Ca2RuCrO6 (P4/mmm)

The starting structure is that of Sr2TiRuO6 (P4/mmm), with Ti replaced by Cr, and Sr replaced by Ca.

Method
VASP relaxed the atoms and the lattice in PBE+U, with PBE PAW potentials (O, Ca_pv, Cr_pv, Ru_pv), a 520 eV cutoff, Gaussian smearing of 0.05 eV, U = 3.7 eV on Cr d and 4×4×3 k-points along the computed cell's own vectors. r2SCAN was run once at that geometry, with no U, from the same starting spins. Its potential for Cr has the 3p shell in the core. The spins are collinear and spin–orbit coupling is left out, so no moment has an orbital part. An atom's moment is the part within a sphere round it, so the atoms' moments needn't add up to the cell's. In a test, such moments on V to Ni lay typically 0.2 to 0.4 μB from measured ordered moments. In a test, a search of spin orders like the one below ended with antiparallel spins for three in four known antiferromagnets, and with parallel ones for seven in eight ferromagnets.

Computing times, on virtual CPUs of a shared Intel Xeon server
Method | k-points | Work | Runs | Total CPU time
PBE+U (VASP) | 4×4×3 | 1 cell of 20 atoms, relaxed | 12 | 3.9 h
r2SCAN (VASP) | 4×4×3 | 1 cell of 20 atoms, fixed geometry | 1 | 39 min
A total includes any relaxation, mostly from another method's geometry, and further runs for band edges, spin states, other properties or references, whose cells and meshes can differ.

A machine-learned potential finds that the relaxed structure, once disturbed, distorts and gains about 94 meV per atom or more. In a metal, r2SCAN tends to overstate moments. The PBE+U formation energy is against the pure elements, each relaxed by the same method but with no U on Cr. It includes the fitted corrections of Wang et al. (2021) that the Materials Project uses: −0.687 eV for each O and −1.999 eV for each Cr. In a test on known compounds, such values lay typically 0.05 eV per atom from measured enthalpies, and over 0.18 in one case of ten. It doesn't show whether the crystal is stable against other compounds.

Results
Property | Method and value
Net spin moment of the 20-atom cell | PBE+U gives 0.00 μB, r2SCAN gives 0.00 μB
Formation energy | PBE+U gives −2.409 eV/atom
Volume | PBE+U gives 11.76 Å³ per atom

In PBE+U the state given has antiparallel spins that cancel, and no gap or one of under 0.1 eV. Its spins started with sizes of 4 μB on Cr and 2 μB on Ru. The cell was doubled to hold this order. The crystal was first relaxed from a start with parallel spins, and two other patterns of signs were then tried at that geometry. The lower lay 115 meV per atom of Cr or Ru below the first state, so it was relaxed in its turn and is the one given. The first had parallel spins, with a net moment of 5.39 μB for this cell. An order that wasn't tried may lie lower. The relaxation kept the symmetry of the atoms and their starting spins. Any distortions of under 0.02 Å were then averaged out.

Structure
The crystal is tetragonal (P4/mmm). Its 20-atom cell in POSCAR format:
Ca2RuCrO6
1.0
-3.8773 -3.8773 0
-3.8773 3.8773 0
0 0 -7.8231
O Ca Cr Ru
12 4 2 2
Direct
0 0 0.2468
0 0 0.7532
0.75 0.75 0.5
0.75 0.75 0
0.75 0.25 0.5
0.75 0.25 0
0.5 0.5 0.2468
0.5 0.5 0.7532
0.25 0.25 0.5
0.25 0.25 0
0.25 0.75 0.5
0.25 0.75 0
0.5 0 0.2872
0.5 0 0.7128
0 0.5 0.2872
0 0.5 0.7128
0 0 0.5
0.5 0.5 0.5
0 0 0
0.5 0.5 0

Spin moments in μB, in the same order of atoms:
PBE+U: −0.15 −0.15 0.00 0.00 0.00 0.00 0.15 0.15 0.00 0.00 0.00 0.00 0.00 0.00 0.00 0.00 2.77 −2.77 −1.54 1.54
r2SCAN: −0.14 −0.14 0.00 0.00 0.00 0.00 0.14 0.14 0.00 0.00 0.00 0.00 0.00 0.00 0.00 0.00 2.59 −2.59 −1.78 1.78